Relaxed structures: In2GaAlO6

Biaxial strain was applied to In2GaAlO6 in the (11-20) plane. Positive strain is tensile. The atoms and the rest of the lattice relaxed, so that the only stress is the imposed one.

In2GaAlO6 (R3), +1% biaxial strain in the (11-20) plane, relaxed in PBEsol (VASP):
10
Lattice="0.541 -5.5856 -0.0128 4.1089 -2.7985 -2.578 4.1023 -2.7873 2.5555" pbc="T T T"
O 3.659 -4.751 -1.942
O 6.299 -5.45 -1.077
O 3.673 -7.511 -0.848
Ga 7.441 -9.488 -0.035
In 5.586 -7.145 -0.027
In 3.195 -4.066 -0.007
Al 1.339 -1.718 -0.004
O 5.048 -3.643 0.907
O 2.375 -5.745 0.986
O 5.145 -6.34 1.87

In2GaAlO6 (R3), +2% biaxial strain in the (11-20) plane, relaxed in PBEsol (VASP):
10
Lattice="0.5464 -5.6409 -0.025 4.1524 -2.8314 -2.5669 4.14 -2.8097 2.5234" pbc="T T T"
O 3.701 -4.808 -1.939
O 6.36 -5.507 -1.08
O 3.709 -7.589 -0.861
Ga 7.516 -9.574 -0.068
In 5.638 -7.225 -0.053
In 3.229 -4.096 -0.013
Al 1.351 -1.741 -0.007
O 5.096 -3.675 0.884
O 2.403 -5.801 0.959
O 5.192 -6.395 1.835

In2GaAlO6 (R3), +3% biaxial strain in the (11-20) plane, relaxed in PBEsol (VASP):
10
Lattice="0.5517 -5.6962 -0.0361 4.1958 -2.864 -2.5551 4.178 -2.8325 2.4925" pbc="T T T"
O 3.744 -4.864 -1.934
O 6.422 -5.563 -1.083
O 3.745 -7.667 -0.873
Ga 7.592 -9.658 -0.098
In 5.689 -7.306 -0.077
In 3.263 -4.125 -0.018
Al 1.363 -1.766 -0.011
O 2.43 -5.858 0.934
O 5.143 -3.708 0.864
O 5.238 -6.45 1.8

In2GaAlO6 (R3), +3% biaxial strain in the (11-20) plane, other dimensions held, relaxed in PBEsol (VASP):
10
Lattice="0.5517 -5.6962 0 4.1869 -2.8482 -2.5885 4.1869 -2.8482 2.5885" pbc="T T T"
O 3.732 -4.849 -1.935
O 6.415 -5.556 -1.069
O 3.743 -7.652 -0.836
Ga 7.586 -9.667 -0.005
In 5.695 -7.293 -0.01
In 3.257 -4.136 0.012
Al 1.367 -1.758 0
O 5.148 -3.725 0.927
O 2.437 -5.86 1.014
O 5.247 -6.466 1.901
